Relaxed structures: C2H4Sb4

Biaxial strain was applied to C2H4Sb4 in the (010) plane. Positive strain is tensile. The atoms and the rest of the lattice relaxed, so that the only stress is the imposed one.

C2H4Sb4 (P21/c), relaxed in r2SCAN+D3(BJ):
{"group": "P2_1/c", "cell": {"a": 3.623, "b": 16.514, "c": 12.342, "beta": 104.39}, "sites": [["C", "4e", 0.1839, 0.0908, 0.6712], ["C", "4e", 0.4682, 0.5857, 0.0174], ["H", "4e", 0.0225, 0.0897, 0.0716], ["H", "4e", 0.1601, 0.188, 0.2334], ["H", "4e", 0.4023, 0.0627, 0.9046], ["H", "4e", 0.4356, 0.6958, 0.41], ["Sb", "4e", 0.0576, 0.1612, 0.5143], ["Sb", "4e", 0.1883, 0.6197, 0.3256], ["Sb", "4e", 0.3236, 0.152, 0.8289], ["Sb", "4e", 0.3565, 0.5136, 0.8594]]}

C2H4Sb4 (P21/c), relaxed in rVV10:
{"group": "P2_1/c", "cell": {"a": 3.694, "b": 16.42, "c": 12.588, "beta": 104.27}, "sites": [["C", "4e", 0.1833, 0.0953, 0.6681], ["C", "4e", 0.4672, 0.587, 0.0183], ["H", "4e", 0.012, 0.0881, 0.0635], ["H", "4e", 0.142, 0.1857, 0.225], ["H", "4e", 0.3941, 0.0675, 0.8997], ["H", "4e", 0.4425, 0.6968, 0.4189], ["Sb", "4e", 0.0565, 0.1647, 0.5108], ["Sb", "4e", 0.2093, 0.6171, 0.3358], ["Sb", "4e", 0.3184, 0.1587, 0.824], ["Sb", "4e", 0.356, 0.5148, 0.8586]]}

C2H4Sb4 (P21/c), -2% biaxial strain in the (010) plane, relaxed in r2SCAN+D3(BJ):
{"group": "P2_1/c", "cell": {"a": 3.549, "b": 16.739, "c": 12.083, "beta": 104.24}, "sites": [["C", "4e", 0.1933, 0.0913, 0.6756], ["C", "4e", 0.458, 0.5839, 0.018], ["H", "4e", 0.0319, 0.0951, 0.0703], ["H", "4e", 0.1727, 0.1878, 0.242], ["H", "4e", 0.4052, 0.0633, 0.9129], ["H", "4e", 0.4251, 0.7005, 0.4063], ["Sb", "4e", 0.0678, 0.1596, 0.5145], ["Sb", "4e", 0.1848, 0.6224, 0.3239], ["Sb", "4e", 0.3312, 0.1517, 0.836], ["Sb", "4e", 0.3486, 0.5136, 0.8561]]}

C2H4Sb4 (P21/c), -2% biaxial strain in the (010) plane, relaxed in rVV10:
{"group": "P2_1/c", "cell": {"a": 3.621, "b": 16.76, "c": 12.347, "beta": 104.48}, "sites": [["C", "4e", 0.1902, 0.0933, 0.6737], ["C", "4e", 0.4635, 0.585, 0.0172], ["H", "4e", 0.0219, 0.0987, 0.0672], ["H", "4e", 0.1608, 0.1896, 0.2385], ["H", "4e", 0.3992, 0.0634, 0.909], ["H", "4e", 0.4315, 0.7052, 0.409], ["Sb", "4e", 0.062, 0.162, 0.5134], ["Sb", "4e", 0.2004, 0.6244, 0.3284], ["Sb", "4e", 0.3266, 0.1537, 0.8337], ["Sb", "4e", 0.3498, 0.5136, 0.8554]]}

C2H4Sb4 (P21/c), -1% biaxial strain in the (010) plane, relaxed in r2SCAN+D3(BJ):
{"group": "P2_1/c", "cell": {"a": 3.585, "b": 16.632, "c": 12.206, "beta": 104.24}, "sites": [["C", "4e", 0.1898, 0.091, 0.6736], ["C", "4e", 0.4606, 0.5847, 0.0176], ["H", "4e", 0.027, 0.0928, 0.0706], ["H", "4e", 0.1654, 0.1876, 0.2381], ["H", "4e", 0.403, 0.0631, 0.9091], ["H", "4e", 0.4303, 0.6984, 0.4079], ["Sb", "4e", 0.0652, 0.1603, 0.5147], ["Sb", "4e", 0.1875, 0.621, 0.3251], ["Sb", "4e", 0.327, 0.1518, 0.8325], ["Sb", "4e", 0.352, 0.5134, 0.8577]]}

C2H4Sb4 (P21/c), -1% biaxial strain in the (010) plane, relaxed in rVV10:
{"group": "P2_1/c", "cell": {"a": 3.658, "b": 16.579, "c": 12.473, "beta": 104.48}, "sites": [["C", "4e", 0.1857, 0.0945, 0.6706], ["C", "4e", 0.4679, 0.5861, 0.018], ["H", "4e", 0.0164, 0.0919, 0.0652], ["H", "4e", 0.1497, 0.1873, 0.2303], ["H", "4e", 0.396, 0.0658, 0.9041], ["H", "4e", 0.4389, 0.6998, 0.416], ["Sb", "4e", 0.0568, 0.1635, 0.5117], ["Sb", "4e", 0.2059, 0.62, 0.333], ["Sb", "4e", 0.3227, 0.1566, 0.8285], ["Sb", "4e", 0.3531, 0.5144, 0.857]]}

C2H4Sb4 (P21/c), +1% biaxial strain in the (010) plane, relaxed in r2SCAN+D3(BJ):
{"group": "P2_1/c", "cell": {"a": 3.658, "b": 16.41, "c": 12.453, "beta": 104.24}, "sites": [["C", "4e", 0.1829, 0.0913, 0.6687], ["C", "4e", 0.4664, 0.5863, 0.0177], ["H", "4e", 0.015, 0.0866, 0.0708], ["H", "4e", 0.1494, 0.1868, 0.2289], ["H", "4e", 0.4017, 0.0644, 0.9003], ["H", "4e", 0.4425, 0.693, 0.4123], ["Sb", "4e", 0.0584, 0.1619, 0.5133], ["Sb", "4e", 0.1947, 0.6175, 0.3277], ["Sb", "4e", 0.3206, 0.1538, 0.8243], ["Sb", "4e", 0.3582, 0.514, 0.8609]]}

C2H4Sb4 (P21/c), +1% biaxial strain in the (010) plane, relaxed in rVV10:
{"group": "P2_1/c", "cell": {"a": 3.732, "b": 16.261, "c": 12.725, "beta": 104.48}, "sites": [["C", "4e", 0.1873, 0.0951, 0.6669], ["C", "4e", 0.4651, 0.5879, 0.0174], ["H", "4e", 0.0001, 0.5862, 0.4345], ["H", "4e", 0.1281, 0.1872, 0.2219], ["H", "4e", 0.4067, 0.0664, 0.8961], ["H", "4e", 0.4561, 0.6956, 0.4199], ["Sb", "4e", 0.0588, 0.1657, 0.5116], ["Sb", "4e", 0.2186, 0.6168, 0.3355], ["Sb", "4e", 0.3252, 0.1586, 0.8217], ["Sb", "4e", 0.355, 0.5144, 0.8599]]}

C2H4Sb4 (P21/c), +2% biaxial strain in the (010) plane, relaxed in r2SCAN+D3(BJ):
{"group": "P2_1/c", "cell": {"a": 3.694, "b": 16.278, "c": 12.576, "beta": 104.24}, "sites": [["C", "4e", 0.1791, 0.0911, 0.667], ["C", "4e", 0.4695, 0.5873, 0.0172], ["H", "4e", 0.0132, 0.0856, 0.0719], ["H", "4e", 0.1471, 0.1876, 0.2265], ["H", "4e", 0.4013, 0.0636, 0.8967], ["H", "4e", 0.4431, 0.6924, 0.4119], ["Sb", "4e", 0.0553, 0.1628, 0.5136], ["Sb", "4e", 0.1934, 0.6172, 0.3275], ["Sb", "4e", 0.3177, 0.1537, 0.8215], ["Sb", "4e", 0.3617, 0.5138, 0.8625]]}

C2H4Sb4 (P21/c), +2% biaxial strain in the (010) plane, relaxed in rVV10:
{"group": "P2_1/c", "cell": {"a": 3.769, "b": 16.104, "c": 12.851, "beta": 104.48}, "sites": [["C", "4e", 0.1874, 0.096, 0.6646], ["C", "4e", 0.4638, 0.5887, 0.0178], ["H", "4e", 0.0077, 0.5823, 0.4354], ["H", "4e", 0.1202, 0.186, 0.2168], ["H", "4e", 0.411, 0.0682, 0.8918], ["H", "4e", 0.4617, 0.6929, 0.4226], ["Sb", "4e", 0.0592, 0.1668, 0.5106], ["Sb", "4e", 0.2235, 0.6145, 0.3378], ["Sb", "4e", 0.3254, 0.1609, 0.8173], ["Sb", "4e", 0.3563, 0.5148, 0.8615]]}

C2H4Sb4 (P21/c), +2% biaxial strain in the (010) plane, other dimensions held, relaxed in r2SCAN+D3(BJ):
{"group": "P2_1/c", "cell": {"a": 3.694, "b": 16.494, "c": 12.576, "beta": 104.24}, "sites": [["C", "4e", 0.1781, 0.09, 0.6668], ["C", "4e", 0.4702, 0.5863, 0.0173], ["H", "4e", 0.0127, 0.0867, 0.0728], ["H", "4e", 0.1469, 0.1873, 0.2274], ["H", "4e", 0.3974, 0.0639, 0.8968], ["H", "4e", 0.4426, 0.6921, 0.4112], ["Sb", "4e", 0.0543, 0.1608, 0.5134], ["Sb", "4e", 0.1939, 0.6179, 0.3268], ["Sb", "4e", 0.3152, 0.1525, 0.821], ["Sb", "4e", 0.3622, 0.5138, 0.8625]]}

C2H4Sb4 (P21/c), +2% biaxial strain in the (010) plane, other dimensions held, relaxed in rVV10:
{"group": "P2_1/c", "cell": {"a": 3.769, "b": 16.414, "c": 12.851, "beta": 104.48}, "sites": [["C", "4e", 0.1869, 0.0939, 0.6653], ["C", "4e", 0.4637, 0.5873, 0.0171], ["H", "4e", 0.0039, 0.5879, 0.4342], ["H", "4e", 0.1265, 0.1864, 0.2218], ["H", "4e", 0.4054, 0.0668, 0.8929], ["H", "4e", 0.4539, 0.6959, 0.4179], ["Sb", "4e", 0.0596, 0.1639, 0.5116], ["Sb", "4e", 0.2192, 0.6175, 0.3356], ["Sb", "4e", 0.3223, 0.1576, 0.8181], ["Sb", "4e", 0.357, 0.5142, 0.8614]]}
